Orthorhombic Mn5Fe6Si from first principles

Mn5Fe6Si was modelled from Mn5Co6Si (Immm) by replacing Co by Fe.

How was it computed?
Structure relaxed by r2SCAN in the program VASP. Also run on that structure: BEEF-vdW (VASP). Relaxed separately: PBEsol (VASP) and the machine-learned potential MACE-MPA-0.

Computing times, on virtual CPUs of a shared Intel Xeon server
Method | k-points | One run
r2SCAN (VASP) | 8×8×8 | not given
PBEsol (VASP) | 8×8×8 | not given
BEEF-vdW (VASP) | 8×8×8 | not given
MACE-MPA-0 | n/a | under 1 s on 1 CPU
PBEsol+DMFT (w2dynamics) | 10×10×10 | 18 min on 16 CPUs
One run is the wall time to compute the 12-atom cell from scratch, at fixed geometry with those k-points, plus any analysis of its bands, orbitals and charges, which differs between methods. DMFT's k-points and times are for primitive cells, which can have fewer atoms, and one run covers its bands and all the iterations of its loop.

r2SCAN tends to overstate a metal's moments. The formation energy's elemental references include antiferromagnetic fcc Mn. BEEF-vdW is a GGA with nonlocal correlation for dispersion forces, fitted with surface chemistry in mind. The density of states is a broadened average over interpolated bands, and can be 20% or more from the value at the Fermi level itself. The spins were started parallel, and another order may lie lower.

Where are the atoms?
data_Mn5Fe6Si
_symmetry_space_group_name_H-M 'Immm'
_symmetry_Int_Tables_number 71
_cell_length_a 3.997
_cell_length_b 5.659
_cell_length_c 12.056
_cell_angle_alpha 90
_cell_angle_beta 90
_cell_angle_gamma 90
loop_
_atom_site_label
_atom_site_fract_x
_atom_site_fract_y
_atom_site_fract_z
Si1 0 0.5 0
Mn1 0 0 0
Mn2 0 0 0.3399
Mn3 0.5 0 0.1678
Fe1 0.5 0.2432 0
Fe2 0 0.2487 0.1659

What does the calculation predict?
Property | r2SCAN | PBEsol | MACE-MPA-0 | BEEF-vdW
Formation energy (eV/atom) | 0.146 | −0.056 | −0.061 | n/a
Spin moment per atom (μB) | 1.88 | 1.23 | n/a | 1.43
Volume per atom (Å³) | 11.36 | 10.59 | 11.01 | n/a
Bulk modulus (GPa) | n/a | n/a | 121 | n/a
Density of states within 0.4 eV of E_F (states/eV per atom) | 1.03 | 1.40 | n/a | 1.48

It has no band gap in r2SCAN, and the states at the Fermi level are mainly Fe d and Mn d. Dynamical mean-field theory (PBEsol+DMFT in w2dynamics; U = 6.6 eV and J = 0.82 eV on Fe d; U = 6 eV and J = 0.76 eV on Mn d) describes the paramagnet at 600 K. Such results depend on U and J. The paramagnet is a bad metal, in which d electrons of Mn scatter too strongly to form quasiparticles, so it has no mass enhancement. It has unscreened d moments of up to 2.6 μB.

What is known of its stability?
At 0 K, MACE-MPA-0 finds no imaginary vibration in a supercell of 24 atoms. In r2SCAN it is unstable against its elements.